CsRb3Ir2Cl2Br10 (Pmm2)

This crystal was derived from Cs2IrClBr5 (I4mm) by replacing 75% of the Cs by Rb in an ordered pattern.

Method
We optimised the atoms and lattice with plane-wave r2SCAN in VASP, keeping the symmetry. For comparison we relaxed it with PBEsol (Quantum ESPRESSO).

Computing times, on virtual CPUs of a shared Intel Xeon server
Method | k-points | One run
r2SCAN (VASP) | 4×4×3 | not given
PBEsol (Quantum ESPRESSO) | 4×4×3 | 9.8 min on 16 CPUs
One run is the wall time to compute the 18-atom cell from scratch, at fixed geometry with those k-points, plus any analysis of its bands, orbitals and charges, which differs between methods.

r2SCAN tends to overstate a metal's moments. r2SCAN often misses the gap of magnetic compounds like this one. The formation energy's elemental references include the Br2 molecule. The spins were started parallel, and another order may lie lower.

Properties
Formation energy (eV/atom): r2SCAN gives −1.289, PBEsol gives −1.148
Spin moment per atom (μB): r2SCAN gives 0.11, PBEsol gives 0.11
Volume per atom (Å³): r2SCAN gives 31.84, PBEsol gives 30.28

It has no band gap in r2SCAN, and the states at the Fermi level are mainly Ir d and Br p. The hybrid HSE06 in the program VASP has no result, as it failed a test of convergence.

Stability
At 0 K, the machine-learned potential PET-OMat-S finds no imaginary vibration in a supercell of 72 atoms.

Structure
The crystal is orthorhombic (Pmm2). Its primitive cell in extended XYZ format, in Å:
18
Lattice="-7.4475 0 0 0 -7.4234 0 0 0 10.3665" pbc="T T T"
Cl 0 0 4.89
Cl -3.724 -3.712 10.167
Br 0 0 0.075
Br -3.724 -3.712 5.347
Br -5.673 -5.674 2.544
Br -1.974 -1.94 7.832
Br -1.775 -5.674 2.544
Br -5.474 -1.94 7.832
Br -5.474 -5.484 7.832
Br -1.775 -1.749 2.544
Br -5.673 -1.749 2.544
Br -1.974 -5.484 7.832
Rb 0 -3.712 0.002
Rb -3.724 0 5.176
Rb -3.724 0 0.006
Cs 0 -3.712 5.187
Ir 0 0 2.541
Ir -3.724 -3.712 7.829